Ge3C (Imm2)

Ge3C was derived from Ge (P63/mmc) by replacing 25% of the Ge by C in an ordered pattern.

The geometry is from r2SCAN (VASP, 520 eV cutoff) under symmetry constraints. Values from PBEsol (GPAW) and TPSS (VASP) follow a separate relaxation.

Computing times, on virtual CPUs of a shared Intel Xeon server
Method | k-points | One run
r2SCAN (VASP) | 9×9×9 | not given
r2SCAN (GPAW) | 9×9×9 | 3.8 min on 8 CPUs
PBEsol (GPAW) | 9×9×9 | 4.5 min on 2 CPUs
TPSS (VASP) | 9×9×9 | not given
One run is the wall time to compute the 8-atom cell from scratch, at fixed geometry with those k-points, plus any analysis of its bands, orbitals and charges, which differs between methods.

The formation energy's elemental references include diamond-cubic C. The density of states is a broadened average over interpolated bands, and can be 20% or more from the value at the Fermi level itself.

{"space_group": "Imm2 (No. 44)", "abc_angstrom": [3.58, 12.045, 6.316], "angles": [90, 90, 90], "sites": [["C", "4d", 0, 0.1547, 0.6649], ["Ge", "4d", 0, 0.3221, 0.6647], ["Ge", "4d", 0, 0.1013, 0.3661], ["Ge", "4d", 0, 0.3975, 0.3043]]}

Formation energy (eV/atom): r2SCAN gives 0.417, PBEsol gives 0.421, TPSS gives 0.406
Volume per atom (Å³): r2SCAN gives 17.02, PBEsol gives 17.02, TPSS gives 17.62
Density of states within 0.4 eV of E_F (states/eV per atom): r2SCAN gives 0.08, PBEsol gives 0.13, TPSS gives 0.12

It has no band gap in r2SCAN.

In r2SCAN it is unstable against its elements.